Relaxed structures: LiFePO4

The atoms and the lattice relaxed at zero pressure.

LiFePO4 (Pnma), spin-polarized, relaxed in PBE+U (VASP):
{"group": "Pnma", "cell": {"a": 10.445, "b": 6.075, "c": 4.745}, "sites": [["Fe", "4c", 0.2187, 0.75, 0.4752], ["Li", "4a", 0, 0, 0], ["O", "4c", 0.0433, 0.75, 0.7091], ["O", "4c", 0.0962, 0.25, 0.7406], ["O", "8d", 0.165, 0.0465, 0.2836], ["P", "4c", 0.0941, 0.25, 0.4168]]}
